Computed properties of V6MoSi (Pm-3)

The starting structure is a calculated one from the Alexandria database (agm003763760).

Method
The geometry is from r2SCAN (our DFT code, 500 eV cutoff) under symmetry constraints. Single-point runs followed with the hybrid HSE06 (our DFT code). Values from PBEsol (our DFT code) and the machine-learned potential PET-OMAD-S follow a separate relaxation.

Computing times, on virtual CPUs of a shared AMD EPYC server
Method | k-points | One run
r2SCAN (our DFT code) | 9×9×9 | 38 s on 1 CPU
PBEsol (our DFT code) | 9×9×9 | 25 s on 1 CPU
SCAN (VASP) | 9×9×9 | not given
HSE06 (our DFT code) | 7×7×7 | 36 s on 6 CPUs
HSE12s (our DFT code) | 7×7×7 | 43 s on 6 CPUs
PET-OMAD-S | n/a | under 1 s on 1 CPU
One run is the wall time to compute the 8-atom cell from scratch, at fixed geometry with those k-points, plus any analysis of its bands, orbitals and charges, which differs between methods.

The resistivity is only the part that phonons cause in a perfect, ordered crystal, by the Boltzmann equation with harmonic phonons and no thermal expansion. In tests, half of 74 compounds measured 1.1 to 2 times r2SCAN's value, or 1.2 to 2.1 times PBEsol's, in part from their defects. A quarter measured more, carbides often several times as much, and a few about a third less than was computed. HSE06 tends to make a metal's bands too wide and its moments too large, so a GGA is often nearer to measurement. The density of states is a broadened average over interpolated bands, and can be 20% or more from the value at the Fermi level itself.

Structure
The crystal is cubic, Pm-3 (No. 200), with a = 4.749 Å. Its sites are Si 1b (1/2, 1/2, 1/2); V 6f (0, 1/2, 0.252); Mo 1a (0, 0, 0).

Properties
Property | Method and value
Formation energy (eV/atom) | r2SCAN gives −0.238, PBEsol gives −0.249, PET-OMAD-S gives −0.223
Volume per atom (Å³) | r2SCAN gives 13.39, PBEsol gives 13.13, PET-OMAD-S gives 13.17
Resistivity from phonons at 300 K (mean over directions), in μΩ cm | r2SCAN gives 67.6, PBEsol gives 51.6
Bulk modulus (GPa) | PBEsol gives 210, PET-OMAD-S gives 189
Density of states at E_F (states/eV per atom) | r2SCAN gives 0.75, HSE06 gives 0.54, PBEsol gives 0.80
Shear modulus (GPa) | PBEsol gives 80, PET-OMAD-S gives 55

It has no band gap in r2SCAN, and the states at the Fermi level are mainly V d. It has none in HSE06 or HSE12s either.

Stability
At 0 K, r2SCAN finds no imaginary vibration in a supercell of 216 atoms.